Computed properties of Ta3Ti2W3 (Immm)

Ta3Ti2W3 was built from Ta3Nb2Mo3 (Immm) by replacing Mo by W, then replacing Nb by Ti.

r2SCAN: meta-GGA DFT (our DFT code), gave the structure
HSE06: hybrid DFT (our DFT code), relaxed for itself
PBEsol: plane-wave DFT (our DFT code), relaxed for itself
PET-OMat-S: machine-learned potential, relaxed for itself

Computing times, on virtual CPUs of a shared AMD EPYC server
Method | k-points | One run
r2SCAN (our DFT code) | 11×11×11 | 2.6 min on 1 CPU
r2SCAN (VASP) | 11×11×11 | not given
PBEsol (our DFT code) | 11×11×11 | 1.8 min on 1 CPU
HSE06 (our DFT code) | 9×9×9 | 87 s on 16 CPUs
HISS (our DFT code) | 9×9×9 | 63 s on 16 CPUs
PET-OMat-S | n/a | under 1 s on 1 CPU
One run is the wall time to compute the 8-atom cell from scratch, at fixed geometry with those k-points, plus any analysis of its bands, orbitals and charges, which differs between methods.

HSE06 tends to make a metal's bands too wide and its moments too large, so a GGA is often nearer to measurement. The density of states is a broadened average over interpolated bands, and can be 20% or more from the value at the Fermi level itself.

Property | Method and value
Formation energy (eV/atom) | r2SCAN gives −0.036, HSE06 gives −0.029, PBEsol gives −0.042, PET-OMat-S gives −0.038
Volume per atom (Å³) | r2SCAN gives 16.85, HSE06 gives 16.85, PBEsol gives 16.48, PET-OMat-S gives 17.05
Bulk modulus (GPa) | PET-OMat-S gives 190
Density of states at E_F (states/eV per atom) | r2SCAN gives 0.99, HSE06 gives 0.69, PBEsol gives 1.08

It has no band gap in r2SCAN, and the states at the Fermi level are mainly Ti d, W d and Ta d. It has none in HSE06 or HISS either.

At 0 K, PET-OMat-S finds no imaginary vibration in a supercell of 64 atoms.

The crystal is orthorhombic (Immm). Its primitive cell in JSON:
{"lattice_angstrom": [[-3.2332, 0.0, 0.0], [0.0, 4.5369, 0.0], [1.6166, -2.2685, -9.1868]], "species": ["Ti", "Ti", "W", "W", "W", "Ta", "Ta", "Ta"], "fractional": [[0.7584, 0.7584, 0.5168], [0.2416, 0.2416, 0.4832], [0.5, 0.5, 0.0], [0.3748, 0.8748, 0.7496], [0.6252, 0.1252, 0.2504], [0.0, 0.0, 0.0], [0.1247, 0.6247, 0.2494], [0.8753, 0.3753, 0.7506]]}